Computed properties of Hf2Zr2CN3 (Pmmm)

The starting structure is that of HfN (Fm-3m), with 1/2 of the Hf replaced by Zr and 1/4 of the N replaced by C in one ordered arrangement.

Structure relaxed by r2SCAN in our DFT code. Relaxed separately: PBEsol (our DFT code) and the machine-learned potential PET-MAD-S 1.6.

Computing times, on virtual CPUs of a shared AMD EPYC server
Method | k-points | One run
r2SCAN (our DFT code) | 11×8×6 | 62 s on 1 CPU
PBEsol (our DFT code) | 11×8×6 | 45 s on 1 CPU
OFR2 (VASP) | 11×8×6 | not given
LAK (VASP) | 11×8×6 | not given
HSE06 (our DFT code) | 9×7×5 | 57 s on 4 CPUs
PET-MAD-S 1.6 | n/a | under 1 s on 1 CPU
One run is the wall time to compute the 8-atom cell from scratch, at fixed geometry with those k-points, plus any analysis of its bands, orbitals and charges, which differs between methods.

The formation energy's elemental references include diamond-cubic C. The resistivity is only the part that phonons cause in a perfect, ordered crystal, by the Boltzmann equation with harmonic phonons and no thermal expansion. In tests, half of 74 compounds measured 1.1 to 2 times r2SCAN's value, or 1.2 to 2.1 times PBEsol's, in part from their defects. A quarter measured more, carbides often several times as much, and a few about a third less than was computed. Spin-orbit coupling is left out, and can matter with Hf: in tests with Ta, W, Re, Ir and Pt, leaving it out put the resistivity 4 to 36% low. The mean over directions is the inverse of the mean conductivity, and is near a polycrystal's value.

Orthorhombic, Pmmm (No. 47), with a = 3.247 Å, b = 4.573 Å, c = 6.503 Å
C 1d (1/2, 0, 1/2)
N 2r (0, 1/2, 0.245), 1b (1/2, 0, 0)
Zr 2q (0, 0, 0.254)
Hf 1h (1/2, 1/2, 1/2), 1f (1/2, 1/2, 0)

At 0 K, r2SCAN finds no imaginary vibration in a supercell of 192 atoms.

Formation energy (eV/atom): r2SCAN gives −1.743, PBEsol gives −1.698, PET-MAD-S 1.6 gives −1.771
Volume per atom (Å³): r2SCAN gives 12.07, PBEsol gives 11.83, PET-MAD-S 1.6 gives 12.13
Resistivity from phonons at 300 K (mean over directions), in μΩ cm: r2SCAN gives 15.5, PBEsol gives 12.8
Bulk modulus (GPa): PBEsol gives 268, PET-MAD-S 1.6 gives 214

It has no band gap in r2SCAN, and the states at the Fermi level are mainly Zr d and Hf d. It has none in HSE06 either.